Crystal record: Ga2Al3BSb6 (Cm)

Ga2Al3BSb6 was built from Ga2Al3BAs6 (Cm; itself made from AlAs by substitution) by replacing As by Sb.

Method
VASP relaxed the cell in r2SCAN, with PBE PAW potentials (B, Al, Ga_d, Sb), a 520 eV cutoff, Gaussian smearing of 0.02 eV. That geometry also served for the hybrid HSE06 (VASP). A copy was also relaxed with PBEsol (GPAW).

Computing times, on virtual CPUs of a shared Intel Xeon server
Method | k-points | One run
r2SCAN (VASP) | 6×4×6 | not given
r2SCAN (GPAW) | 6×4×6 | 16 min on 8 CPUs
PBEsol (GPAW) | 6×4×6 | 6.3 min on 8 CPUs
B3LYP (VASP) | 3×2×3 | not given
HSE06 (VASP) | 3×2×3 | not given
One run is the wall time to compute the 12-atom cell from scratch, at fixed geometry with those k-points, plus any analysis of its bands, orbitals and charges, which differs between methods.

Spin-orbit coupling is left out of the properties listed below, though the crystal holds Sb.

Structure
The crystal is monoclinic (Cm). Its primitive cell in POSCAR format:
Ga2Al3BSb6
1.0
0 0 -4.2498
0.0423 -7.3952 0
-10.4554 3.6926 2.1249
B Al Ga Sb
1 3 2 6
Direct
0.999 0.0029 0.9979
0.6641 0.0025 0.3281
0.3352 0.9961 0.6703
0.5001 0.4991 0.0003
0.1635 0.4882 0.3271
0.8372 0.5131 0.6744
0.5349 0.894 0.0697
0.206 0.8663 0.412
0.8874 0.8908 0.7748
0.0372 0.3414 0.0745
0.7113 0.3816 0.4226
0.3741 0.374 0.7482

Properties
Property | r2SCAN | HSE06 | PBEsol
Band gap (eV) | 0.16 | 0.57 | 0.02
Formation energy (eV/atom) | −0.065 | n/a | 0.035
Volume per atom (Å³) | 27.33 | n/a | 26.86

The r2SCAN gap is so narrow that the bands may be crossed or inverted. The hybrid B3LYP in the program VASP disagrees on the band gap, giving 1.01 eV.

Stability
At 0 K, the machine-learned potential MACE-MPA-0 finds no imaginary vibration in a supercell of 24 atoms.